Orthorhombic Sc5In3N8 from first principles

Sc5In3N8 was derived from Sc5Al3N8 (Immm; itself made from ScN by substitution) by replacing Al by In.

How was it computed?
The geometry is from HSE06 (our DFT code, 420 eV cutoff) under symmetry constraints. Values from r2SCAN (our DFT code) follow a separate relaxation.

Computing times, on virtual CPUs of a shared AMD EPYC server
Method | k-points | One run
HSE06 (our DFT code) | 6×6×6 | 62 s on 8 CPUs
r2SCAN (our DFT code) | 6×6×6 | 84 s on 1 CPU
r2SCAN+D3(BJ)-ATM (our DFT code) | 6×6×6 | 61 s on 1 CPU
DD-r2SCANH (our DFT code) | 4×4×4 | 90 s on 2 CPUs
One run is the wall time to compute the 16-atom cell from scratch, at fixed geometry with those k-points, plus any analysis of its bands, orbitals and charges, which differs between methods. One run of DD-r2SCANH (our DFT code) leaves out the run for its permittivity.

For the thermal conductivity, force constants were fitted to randomly displaced supercells, with k-meshes of their own, for the phonons' Boltzmann equation with three-phonon, four-phonon and isotope scattering. The crystal is perfect, ordered and at its 0 K volume, and conduction and scattering by electrons are left out. With r2SCAN or PBEsol, half of about 90 measured crystals came within a fifth and nine in ten within a factor of 2, not counting the softest and most anharmonic, for which no value is given. Heat that tunnels between modes is added, by Wigner's formula. A random alloy can conduct several times less than an ordered one, and tens of times less if its masses differ widely.

Where are the atoms?
The crystal is orthorhombic (Immm). Its primitive cell in extended XYZ format, in Å:
16
Lattice="0 -4.5607 0 -4.5441 0 0 2.2721 -2.2803 -9.0899" pbc="T T T"
N -2.272 -2.28 -4.635
N 0 -4.561 -4.455
N -2.272 -4.561 -6.758
N -2.272 -2.28 0
N 0 -2.28 -2.332
N 0 -2.28 -6.83
N 0 0 0
N -2.272 -4.561 -2.26
In -2.272 -2.28 -2.305
In 0 -4.561 -6.785
In 0 -2.28 0
Sc 0 -4.561 -2.269
Sc 0 -2.28 -4.544
Sc -2.272 -2.28 -6.821
Sc -2.272 0 0
Sc -2.272 -4.561 -4.546

What is known of its stability?
At 0 K, PBEsol in our DFT code finds no imaginary vibration at the zone centre.

What does the calculation predict?
Property | HSE06 | r2SCAN
Band gap (eV) | 1.71 | 1.05
Formation energy (eV/atom) | −1.167 | −1.301
Volume per atom (Å³) | 11.77 | 11.87
Mean lattice thermal conductivity at 300 K (W/(m K)) | n/a | 13.8

In HSE06 the gap is indirect. Local-orbital LDA in the program CP2K disagrees on the band gap, giving 0.53 eV. PBEsol in our DFT code disagrees on the band gap, giving 0.60 eV.